Relaxed structures: ZnB2I8

In ZnB2I8, every Zn atom was replaced by Ca, Cu or Cd. Each began in the structure of ZnB2I8, and the atoms and the lattice relaxed within its symmetry.

CdB2I8 (P-3m1), held on the lattice of ZnB2I8, relaxed in PBE+D3(BJ) (VASP):
{"group": "P-3m1", "cell": {"a": 7.525, "c": 8.579}, "sites": [["B", "2d", "1/3", "2/3", 0.6861], ["Cd", "1a", 0, 0, 0], ["I", "2d", "1/3", "2/3", 0.4309], ["I", "6i", 0.1658, 0.3317, 0.755]]}
